Relaxed structures: HfFe4Al8

In HfFe4Al8 at 5 GPa, every Hf atom was replaced by Ti, Zr or La. Each began in the structure of HfFe4Al8, and the atoms and the lattice relaxed at 5 GPa within its symmetry.

HfFe4Al8 (I4/mmm), at 5 GPa, spin-polarized, relaxed in r2SCAN:
{"group": "I4/mmm", "cell": {"a": 8.469, "c": 4.888}, "sites": [["Al", "8i", 0, 0.3393, 0], ["Al", "8j", 0, 0.2155, 0.5], ["Fe", "8f", 0.25, 0.25, 0.25], ["Hf", "2a", 0, 0, 0]]}

HfFe4Al8 (I4/mmm), at 5 GPa, spin-polarized, relaxed in r2SCAN+rVV10:
{"group": "I4/mmm", "cell": {"a": 8.454, "c": 4.879}, "sites": [["Al", "8i", 0, 0.3393, 0], ["Al", "8j", 0, 0.2154, 0.5], ["Fe", "8f", 0.25, 0.25, 0.25], ["Hf", "2a", 0, 0, 0]]}

HfFe4Al8 (I4/mmm), at 5 GPa, spin-polarized, relaxed in HSE06 (doubtful):
{"group": "I4/mmm", "cell": {"a": 8.558, "c": 4.979}, "sites": [["Al", "8i", 0, 0.3379, 0], ["Al", "8j", 0, 0.2168, 0.5], ["Fe", "8f", 0.25, 0.25, 0.25], ["Hf", "2a", 0, 0, 0]]}

HfFe4Al8 (I4/mmm), at 5 GPa, spin-polarized, relaxed in HISS (doubtful):
{"group": "I4/mmm", "cell": {"a": 8.558, "c": 4.993}, "sites": [["Al", "8i", 0, 0.3387, 0], ["Al", "8j", 0, 0.217, 0.5], ["Fe", "8f", 0.25, 0.25, 0.25], ["Hf", "2a", 0, 0, 0]]}

TiFe4Al8 (I4/mmm), at 5 GPa, spin-polarized, relaxed in r2SCAN (doubtful):
{"group": "I4/mmm", "cell": {"a": 8.433, "c": 4.882}, "sites": [["Al", "8i", 0, 0.3348, 0], ["Al", "8j", 0, 0.2151, 0.5], ["Fe", "8f", 0.25, 0.25, 0.25], ["Ti", "2a", 0, 0, 0]]}

TiFe4Al8 (I4/mmm), at 5 GPa, spin-polarized, relaxed in PBEsol:
{"group": "I4/mmm", "cell": {"a": 8.351, "c": 4.871}, "sites": [["Al", "8i", 0, 0.3323, 0], ["Al", "8j", 0, 0.2156, 0.5], ["Fe", "8f", 0.25, 0.25, 0.25], ["Ti", "2a", 0, 0, 0]]}

TiFe4Al8 (I4/mmm), at 5 GPa, spin-polarized, relaxed in r2SCAN+rVV10 (doubtful):
{"group": "I4/mmm", "cell": {"a": 8.419, "c": 4.873}, "sites": [["Al", "8i", 0, 0.3349, 0], ["Al", "8j", 0, 0.2149, 0.5], ["Fe", "8f", 0.25, 0.25, 0.25], ["Ti", "2a", 0, 0, 0]]}

ZrFe4Al8 (I4/mmm), at 5 GPa, spin-polarized, relaxed in r2SCAN:
{"group": "I4/mmm", "cell": {"a": 8.495, "c": 4.897}, "sites": [["Al", "8i", 0, 0.3393, 0], ["Al", "8j", 0, 0.2162, 0.5], ["Fe", "8f", 0.25, 0.25, 0.25], ["Zr", "2a", 0, 0, 0]]}

ZrFe4Al8 (I4/mmm), at 5 GPa, spin-polarized, relaxed in PBEsol:
{"group": "I4/mmm", "cell": {"a": 8.42, "c": 4.878}, "sites": [["Al", "8i", 0, 0.338, 0], ["Al", "8j", 0, 0.2166, 0.5], ["Fe", "8f", 0.25, 0.25, 0.25], ["Zr", "2a", 0, 0, 0]]}

ZrFe4Al8 (I4/mmm), at 5 GPa, spin-polarized, relaxed in r2SCAN+rVV10:
{"group": "I4/mmm", "cell": {"a": 8.48, "c": 4.888}, "sites": [["Al", "8i", 0, 0.3394, 0], ["Al", "8j", 0, 0.2161, 0.5], ["Fe", "8f", 0.25, 0.25, 0.25], ["Zr", "2a", 0, 0, 0]]}

ZrFe4Al8 (I4/mmm), at 5 GPa, spin-polarized, relaxed in HSE06 (doubtful):
{"group": "I4/mmm", "cell": {"a": 8.574, "c": 4.985}, "sites": [["Al", "8i", 0, 0.3378, 0], ["Al", "8j", 0, 0.2172, 0.5], ["Fe", "8f", 0.25, 0.25, 0.25], ["Zr", "2a", 0, 0, 0]]}

ZrFe4Al8 (I4/mmm), at 5 GPa, spin-polarized, relaxed in HISS (doubtful):
{"group": "I4/mmm", "cell": {"a": 8.575, "c": 5.006}, "sites": [["Al", "8i", 0, 0.3388, 0], ["Al", "8j", 0, 0.2176, 0.5], ["Fe", "8f", 0.25, 0.25, 0.25], ["Zr", "2a", 0, 0, 0]]}

LaFe4Al8 (I4/mmm), at 5 GPa, spin-polarized, relaxed in r2SCAN:
{"group": "I4/mmm", "cell": {"a": 8.759, "c": 4.944}, "sites": [["Al", "8i", 0, 0.3459, 0], ["Al", "8j", 0, 0.2279, 0.5], ["Fe", "8f", 0.25, 0.25, 0.25], ["La", "2a", 0, 0, 0]]}

LaFe4Al8 (I4/mmm), at 5 GPa, spin-polarized, relaxed in PBEsol:
{"group": "I4/mmm", "cell": {"a": 8.642, "c": 4.931}, "sites": [["Al", "8i", 0, 0.3437, 0], ["Al", "8j", 0, 0.2244, 0.5], ["Fe", "8f", 0.25, 0.25, 0.25], ["La", "2a", 0, 0, 0]]}

LaFe4Al8 (I4/mmm), at 5 GPa, spin-polarized, relaxed in r2SCAN+rVV10:
{"group": "I4/mmm", "cell": {"a": 8.741, "c": 4.934}, "sites": [["Al", "8i", 0, 0.3459, 0], ["Al", "8j", 0, 0.2276, 0.5], ["Fe", "8f", 0.25, 0.25, 0.25], ["La", "2a", 0, 0, 0]]}

LaFe4Al8 (I4/mmm), at 5 GPa, spin-polarized, relaxed in HSE06 (doubtful):
{"group": "I4/mmm", "cell": {"a": 8.865, "c": 5.05}, "sites": [["Al", "8i", 0, 0.3457, 0], ["Al", "8j", 0, 0.2282, 0.5], ["Fe", "8f", 0.25, 0.25, 0.25], ["La", "2a", 0, 0, 0]]}

LaFe4Al8 (I4/mmm), at 5 GPa, spin-polarized, relaxed in HISS (doubtful):
{"group": "I4/mmm", "cell": {"a": 8.858, "c": 5.096}, "sites": [["Al", "8i", 0, 0.3493, 0], ["Al", "8j", 0, 0.2296, 0.5], ["Fe", "8f", 0.25, 0.25, 0.25], ["La", "2a", 0, 0, 0]]}
